Monoclinic Y4Au4SiGe3 from first principles

This crystal was built from YAuSi (P63mc) by replacing 75% of the Si by Ge in an ordered pattern.

Structure relaxed by r2SCAN in a DFT program. Relaxed separately: PBEsol and the machine-learned potential PET-OMAD-S.

Computing times, on virtual CPUs of a shared AMD EPYC server
Method | k-points | One run
r2SCAN | 7×7×7 | 3.9 min on 2 CPUs
PBEsol | 7×7×7 | 4 min on 1 CPU
r2SCAN+SOC | 7×7×7 | 7.5 min on 8 CPUs
PET-OMAD-S | n/a | under 1 s on 1 CPU
One run is the wall time to compute the 12-atom cell from scratch, at fixed geometry with those k-points, plus any analysis of its bands, orbitals and charges, which differs between methods.

The density of states is a broadened average over interpolated bands, and can be 20% or more from the value at the Fermi level itself. A review of the runs doubts the density of states, as the average over energy may be far from the value at the Fermi level itself, and can even change the other way.

The crystal is monoclinic (Cm). Its primitive cell in extended XYZ format, in Å:
12
Lattice="-4.3824 0 0 0 7.5973 -0.0007 2.1912 -3.7979 -7.5031" pbc="T T T"
Ge -2.191 6.339 -1.585
Ge 0 2.524 -1.583
Ge 0 -2.548 -5.369
Si -2.191 1.283 -5.364
Y -2.191 -3.789 -7.496
Y -2.191 3.794 -0.009
Y -2.191 3.809 -3.753
Y 0 -0.014 -3.756
Au -2.191 -1.192 -5.822
Au 0 2.463 -5.788
Au 0 5.061 -2.078
Au -2.191 1.269 -2.15

Property | r2SCAN | PBEsol | PET-OMAD-S
Formation energy (eV/atom) | −0.929 | −0.906 | −0.906
Volume per atom (Å³) | 20.82 | 20.12 | 20.11
Bulk modulus (GPa) | 98 | 106 | 99
Density of states within 0.4 eV of E_F (states/eV per atom) | 0.40 | 0.36 | n/a
Shear modulus (GPa) | 47 | 54 | 48
Debye temperature from elasticity (K) | 271 | 290 | 273

It has no band gap in r2SCAN.

At 0 K, PBEsol finds no imaginary vibration at the zone centre. Its r2SCAN energy of mixing from YAuSi and YAuGe in the P63mc structure is +4 meV/atom.